Magnetic moments of YCoGe2O7 (Cmme)

The starting structure is that of GdMnGe2O7 (Cmme), with Mn replaced by Co, and Gd replaced by Y.

Method
VASP relaxed the atoms and the lattice in PBE+U, with PBE PAW potentials (O, Co, Ge_d, Y_sv), a 520 eV cutoff, Gaussian smearing of 0.05 eV, U = 3.32 eV on Co d and 4×4×5 k-points along the computed cell's own vectors. r2SCAN was run once at that geometry, with no U, from the same starting spins. The spins are collinear and spin–orbit coupling is left out, so no moment has an orbital part. An atom's moment is the part within a sphere round it, so the atoms' moments needn't add up to the cell's. In a test, such moments on V to Ni lay typically 0.2 to 0.4 μB from measured ordered moments. In a test, a search of spin orders like the one below ended with antiparallel spins for three in four known antiferromagnets, and with parallel ones for seven in eight ferromagnets.

Computing times, on virtual CPUs of a shared Intel Xeon server
Method | k-points | Work | Runs | Total CPU time
PBE+U (VASP) | 4×4×5 | 1 cell of 22 atoms, relaxed | 12 | 10 h
r2SCAN (VASP) | 4×4×5 | 1 cell of 22 atoms, fixed geometry | 1 | 2.3 h
A total includes any relaxation, mostly from another method's geometry, and further runs for band edges, spin states, other properties or references, whose cells and meshes can differ.

The PBE+U formation energy is against the pure elements, each relaxed by the same method but with no U on Co. It includes the fitted corrections of Wang et al. (2021) that the Materials Project uses: −0.687 eV for each O and −1.638 eV for each Co. In a test on known compounds, such values lay typically 0.05 eV per atom from measured enthalpies, and over 0.18 in one case of ten. It doesn't show whether the crystal is stable against other compounds.

Structure
The crystal is orthorhombic (Cmme). Its 22-atom cell in extended XYZ format, in Å:
22
Lattice="3.9337 -6.6702 0 3.9337 6.6702 0 0 0 4.7657" pbc="T T T"
O 3.934 3.335 1.463
O 3.934 -3.335 3.303
O 1.391 -1.936 3.62
O 2.542 1.936 3.62
O 2.542 -1.936 1.146
O 1.391 1.936 1.146
O 3.934 0.568 1.228
O 3.934 6.102 1.228
O 3.934 -6.102 3.537
O 3.934 -0.568 3.537
O 5.325 1.936 3.62
O 6.476 -1.936 3.62
O 6.476 1.936 1.146
O 5.325 -1.936 1.146
Co 1.967 3.335 0
Co 1.967 -3.335 0
Ge 3.934 4.866 2.482
Ge 3.934 1.805 2.482
Ge 3.934 -1.805 2.284
Ge 3.934 -4.866 2.284
Y 5.9 0 0
Y 1.967 0 0

Spin moments in μB, in the same order of atoms:
PBE+U: 0.00 0.00 0.01 −0.01 0.01 −0.01 0.00 0.00 0.00 0.00 0.01 −0.01 0.01 −0.01 1.96 −1.96 0.00 0.00 0.00 0.00 0.00 0.00
r2SCAN: 0.00 0.00 0.00 0.00 0.00 0.00 0.00 0.00 0.00 0.00 0.00 0.00 0.00 0.00 1.88 −1.88 0.00 0.00 0.00 0.00 0.00 0.00

Results
Net spin moment of the 22-atom cell: PBE+U gives 0.00 μB, r2SCAN gives 0.00 μB
Formation energy: PBE+U gives −2.347 eV/atom
Volume: PBE+U gives 11.37 Å³ per atom

In PBE+U the state given has antiparallel spins that cancel, and a gap at the computed k-points. Its spins started with sizes of 0.6 μB on Co. The crystal was first relaxed from a start with parallel spins, and one other pattern of signs was then tried at that geometry. That lay 2 meV per atom of Co below the first state, so it was relaxed in its turn and is the one given. The first had parallel spins, with a net moment of 4.00 μB for this cell. So small a difference leaves the true order open. The same was done from high starting moments on Co, which ended 9 meV per atom higher, with up to 3.1 μB on Co. The relaxation kept the symmetry of the atoms and their starting spins. Any distortions of under 0.02 Å were then averaged out.